Relaxed structures: Ba2ZrTiO6

Biaxial strain was applied to Ba2ZrTiO6 in the (001) plane. Positive strain is tensile. The atoms and the rest of the lattice relaxed, so that the only stress is the imposed one.

Ba2ZrTiO6 (Fm-3m), -2% biaxial strain in the (001) plane, relaxed in PBEsol:
{"group": "I4/mmm", "cell": {"a": 5.642, "c": 8.248}, "sites": [["Ba", "4d", 0, 0.5, 0.25], ["O", "4e", 0, 0, 0.2437], ["O", "8h", 0.2422, 0.2422, 0], ["Ti", "2a", 0, 0, 0], ["Zr", "2b", 0, 0, 0.5]]}

Ba2ZrTiO6 (Fm-3m), -1% biaxial strain in the (001) plane, relaxed in PBEsol:
{"group": "I4/mmm", "cell": {"a": 5.7, "c": 8.194}, "sites": [["Ba", "4d", 0, 0.5, 0.25], ["O", "4e", 0, 0, 0.2432], ["O", "8h", 0.2424, 0.2424, 0], ["Ti", "2a", 0, 0, 0], ["Zr", "2b", 0, 0, 0.5]]}

Ba2ZrTiO6 (Fm-3m), +2% biaxial strain in the (001) plane, relaxed in PBEsol:
{"group": "I4/mmm", "cell": {"a": 5.872, "c": 8.049}, "sites": [["Ba", "4d", 0, 0.5, 0.25], ["O", "4e", 0, 0, 0.2418], ["O", "8h", 0.2435, 0.2435, 0], ["Ti", "2a", 0, 0, 0], ["Zr", "2b", 0, 0, 0.5]]}

Ba2ZrTiO6 (Fm-3m), +2% biaxial strain in the (001) plane, other dimensions held, relaxed in PBEsol:
{"group": "I4/mmm", "cell": {"a": 5.872, "c": 8.142}, "sites": [["Ba", "4d", 0, 0.5, 0.25], ["O", "4e", 0, 0, 0.2421], ["O", "8h", 0.2433, 0.2433, 0], ["Ti", "2a", 0, 0, 0], ["Zr", "2b", 0, 0, 0.5]]}
